Relaxed structures: CdHgS2

A uniaxial stress strained CdHgS2 along [0001]. Positive strain is tensile. The atoms and the rest of the lattice relaxed, so that the only stress is the imposed one.

CdHgS2 (P3m1), -2% uniaxial strain along [0001], relaxed in PBEsol (VASP):
{"group": "P3m1", "cell": {"a": 4.177, "c": 6.615}, "sites": [["Cd", "1a", 0, 0, 0.9955], ["Hg", "1b", "1/3", "2/3", 0.4977], ["S", "1a", 0, 0, 0.3779], ["S", "1b", "1/3", "2/3", 0.8829]]}

CdHgS2 (P3m1), -1% uniaxial strain along [0001], relaxed in PBEsol (VASP):
{"group": "P3m1", "cell": {"a": 4.163, "c": 6.683}, "sites": [["Cd", "1a", 0, 0, 0.9972], ["Hg", "1b", "1/3", "2/3", 0.4995], ["S", "1a", 0, 0, 0.3763], ["S", "1b", "1/3", "2/3", 0.8811]]}

CdHgS2 (P3m1), +1% uniaxial strain along [0001], relaxed in PBEsol (VASP):
{"group": "P3m1", "cell": {"a": 4.137, "c": 6.818}, "sites": [["Cd", "1a", 0, 0, 0.0002], ["Hg", "1b", "1/3", "2/3", 0.503], ["S", "1a", 0, 0, 0.3731], ["S", "1b", "1/3", "2/3", 0.8777]]}

CdHgS2 (P3m1), +2% uniaxial strain along [0001], relaxed in PBEsol (VASP):
{"group": "P3m1", "cell": {"a": 4.124, "c": 6.885}, "sites": [["Cd", "1a", 0, 0, 0.0015], ["Hg", "1b", "1/3", "2/3", 0.5047], ["S", "1a", 0, 0, 0.3717], ["S", "1b", "1/3", "2/3", 0.8761]]}

CdHgS2 (P3m1), +2% uniaxial strain along [0001], other dimensions held, relaxed in PBEsol (VASP):
{"group": "P3m1", "cell": {"a": 4.15, "c": 6.885}, "sites": [["Cd", "1a", 0, 0, 0.0008], ["Hg", "1b", "1/3", "2/3", 0.5037], ["S", "1a", 0, 0, 0.3726], ["S", "1b", "1/3", "2/3", 0.8769]]}
